Relaxed structures: ZrCoZn

In ZrCoZn, every Zr atom was replaced by Ti or Hf. Each began in the structure of ZrCoZn, and the atoms and the lattice relaxed within its symmetry.

ZrCoZn (Cmcm), relaxed in r2SCAN+rVV10 (our DFT code):
{"group": "Cmcm", "cell": {"a": 3.99, "b": 8.91, "c": 5.068}, "sites": [["Co", "4c", 0, 0.4039, 0.25], ["Zn", "4a", 0, 0, 0], ["Zr", "4c", 0, 0.2929, 0.75]]}

TiCoZn (Cmcm), relaxed in PBEsol (our DFT code):
{"group": "Cmcm", "cell": {"a": 3.94, "b": 8.162, "c": 4.863}, "sites": [["Co", "4c", 0, 0.3944, 0.25], ["Ti", "4c", 0, 0.2941, 0.75], ["Zn", "4a", 0, 0, 0]]}

TiCoZn (Cmcm), relaxed in r2SCAN+rVV10 (our DFT code):
{"group": "Cmcm", "cell": {"a": 3.944, "b": 8.199, "c": 4.865}, "sites": [["Co", "4c", 0, 0.3952, 0.25], ["Ti", "4c", 0, 0.2937, 0.75], ["Zn", "4a", 0, 0, 0]]}

TiCoZn (Cmcm), relaxed in HSE06 (our DFT code):
{"group": "Cmcm", "cell": {"a": 3.944, "b": 8.257, "c": 4.875}, "sites": [["Co", "4c", 0, 0.3926, 0.25], ["Ti", "4c", 0, 0.2917, 0.75], ["Zn", "4a", 0, 0, 0]]}

HfCoZn (Cmcm), relaxed in PBEsol (our DFT code):
{"group": "Cmcm", "cell": {"a": 3.967, "b": 8.819, "c": 4.999}, "sites": [["Co", "4c", 0, 0.4032, 0.25], ["Hf", "4c", 0, 0.2919, 0.75], ["Zn", "4a", 0, 0, 0]]}

HfCoZn (Cmcm), relaxed in LDA (VASP):
{"group": "Cmcm", "cell": {"a": 3.929, "b": 8.705, "c": 4.952}, "sites": [["Co", "4c", 0, 0.4023, 0.25], ["Hf", "4c", 0, 0.2924, 0.75], ["Zn", "4a", 0, 0, 0]]}

HfCoZn (Cmcm), relaxed in OFR2 (VASP):
{"group": "Cmcm", "cell": {"a": 3.964, "b": 8.809, "c": 4.997}, "sites": [["Co", "4c", 0, 0.4025, 0.25], ["Hf", "4c", 0, 0.2917, 0.75], ["Zn", "4a", 0, 0, 0]]}

HfCoZn (Cmcm), relaxed in r2SCAN+rVV10 (our DFT code):
{"group": "Cmcm", "cell": {"a": 3.971, "b": 8.836, "c": 5.01}, "sites": [["Co", "4c", 0, 0.4035, 0.25], ["Hf", "4c", 0, 0.2917, 0.75], ["Zn", "4a", 0, 0, 0]]}

HfCoZn (Cmcm), relaxed in HSE06 (our DFT code):
{"group": "Cmcm", "cell": {"a": 4.004, "b": 8.877, "c": 5.046}, "sites": [["Co", "4c", 0, 0.4009, 0.25], ["Hf", "4c", 0, 0.2904, 0.75], ["Zn", "4a", 0, 0, 0]]}

TiCoZn (Cmcm), held on the lattice of ZrCoZn, relaxed in r2SCAN (our DFT code):
{"group": "Cmcm", "cell": {"a": 4.002, "b": 8.941, "c": 5.085}, "sites": [["Co", "4c", 0, 0.3933, 0.25], ["Ti", "4c", 0, 0.2849, 0.75], ["Zn", "4a", 0, 0, 0]]}

TiCoZn (Cmcm), held on the lattice of ZrCoZn, relaxed in PBEsol (our DFT code):
{"group": "Cmcm", "cell": {"a": 3.981, "b": 8.871, "c": 5.047}, "sites": [["Co", "4c", 0, 0.3931, 0.25], ["Ti", "4c", 0, 0.2859, 0.75], ["Zn", "4a", 0, 0, 0]]}

TiCoZn (Cmcm), held on the lattice of ZrCoZn, relaxed in r2SCAN+rVV10 (our DFT code):
{"group": "Cmcm", "cell": {"a": 3.99, "b": 8.91, "c": 5.068}, "sites": [["Co", "4c", 0, 0.3938, 0.25], ["Ti", "4c", 0, 0.2856, 0.75], ["Zn", "4a", 0, 0, 0]]}

TiCoZn (Cmcm), held on the lattice of ZrCoZn, relaxed in HSE06 (our DFT code):
{"group": "Cmcm", "cell": {"a": 4.014, "b": 8.9, "c": 5.099}, "sites": [["Co", "4c", 0, 0.3892, 0.25], ["Ti", "4c", 0, 0.283, 0.75], ["Zn", "4a", 0, 0, 0]]}
